Computed properties of BaLa2S4 (Fd-3m)

BaLa2S4 was derived from BaLa2O4 (Fd-3m) by replacing O by S.

Structure relaxed by r2SCAN in our DFT code. Also run on that structure: the hybrid HSE06 (VASP). Relaxed separately: PBEsol (our DFT code).

Computing times, on virtual CPUs of a shared AMD EPYC server
Method | k-points | One run
r2SCAN (our DFT code) | 5×5×5 | 60 s on 1 CPU
PBEsol (our DFT code) | 5×5×5 | 41 s on 1 CPU
r2SCAN+D4 (our DFT code) | 5×5×5 | 41 s on 1 CPU
ωB97X (VASP) | 3×3×3 | not given
HSE06 (VASP) | 3×3×3 | not given
One run is the wall time to compute the 14-atom cell from scratch, at fixed geometry with those k-points, plus any analysis of its bands, orbitals and charges, which differs between methods.

The formation energy's elemental references include the S8 molecule.

Property | r2SCAN | HSE06 | PBEsol
Band gap (eV) | 2.87 | 3.39 | 2.36
Formation energy (eV/atom) | −2.447 | n/a | −2.130
Volume per atom (Å³) | 33.77 | n/a | 32.46
Mean static permittivity | 12.7 | n/a | 13.3
Bulk modulus (GPa) | n/a | n/a | 50
Harmonic-mean electron mass (m_e) | 0.671 | n/a | 0.640

In r2SCAN the gap is indirect; the valence edge is mainly S p; the conduction edge is mainly La d. ωB97X typically makes a semiconductor's gap 4.2 eV too wide. The hybrid ωB97X in the program VASP disagrees on the band gap, giving 7.97 eV.

At 0 K, r2SCAN finds no imaginary vibration at the zone centre.

The crystal is cubic (Fd-3m). Its primitive cell in POSCAR format:
BaLa2S4
1.0
0 6.1831 6.1831
6.1831 0 6.1831
6.1831 6.1831 0
S Ba La
8 2 4
Direct
0.8908 0.8908 0.8908
0.3592 0.3592 0.3592
0.9225 0.3592 0.3592
0.3275 0.8908 0.8908
0.8908 0.8908 0.3275
0.3592 0.3592 0.9225
0.3592 0.9225 0.3592
0.8908 0.3275 0.8908
0.75 0.75 0.75
0.5 0.5 0.5
0.125 0.125 0.125
0.625 0.125 0.125
0.125 0.125 0.625
0.125 0.625 0.125